Computed properties of SnSi9C2 (Cm)

The starting structure is that of Si (Fd-3m), with 1/12 of the Si replaced by Sn and 1/6 of the Si replaced by C in one ordered arrangement.

Method
The geometry is from PBEsol (VASP, 520 eV cutoff) under symmetry constraints. Values from the machine-learned potential PET-OMat-S follow a separate relaxation.

Computing times, on virtual CPUs of a shared server
Method | k-points | One run
PBEsol (VASP) | 10×10×10 | 3.4 min on 8 CPUs
SCAN (VASP) | 10×10×10 | 6 min on 16 CPUs
PET-OMat-S | n/a | under 1 s on 1 CPU
One run is the wall time to compute the 12-atom cell from scratch, at fixed geometry with those k-points, plus any analysis of its bands, orbitals and charges, which differs between methods.

The density of states is a broadened average over interpolated bands, and can be 20% or more from the value at the Fermi level itself. The formation energy's elemental references include diamond-cubic C.

Structure
{"space_group": "Cm (No. 8)", "abc_angstrom": [12.228, 3.588, 10.344], "angles": [90, 114.72, 90], "sites": [["C", "2a", 0.4957, 0, 0.3457], ["C", "2a", 0.6574, 0, 0.0898], ["Si", "2a", 0.9943, 0, 0.2548], ["Si", "2a", 0.1691, 0, 0.7236], ["Si", "2a", 0.5147, 0, 0.9156], ["Si", "2a", 0.9999, 0, 0.7669], ["Si", "2a", 0.8035, 0, 0.0616], ["Si", "2a", 0.3331, 0, 0.94], ["Si", "2a", 0.1621, 0, 0.1888], ["Si", "2a", 0.8558, 0, 0.5283], ["Si", "2a", 0.358, 0, 0.3883], ["Sn", "2a", 0.6564, 0, 0.5465]]}

Properties
Method | Formation energy (eV/atom) | Volume per atom (Å³) | Bulk modulus (GPa) | Density of states within 0.4 eV of E_F (states/eV per atom)
PBEsol | 0.226 | 17.18 | n/a | 0.13
PET-OMat-S | 0.229 | 17.53 | 99 | n/a

It has no band gap in PBEsol.

Stability
At 0 K, PET-OMat-S finds no imaginary vibration in a supercell of 48 atoms. In PBEsol it is unstable against its elements.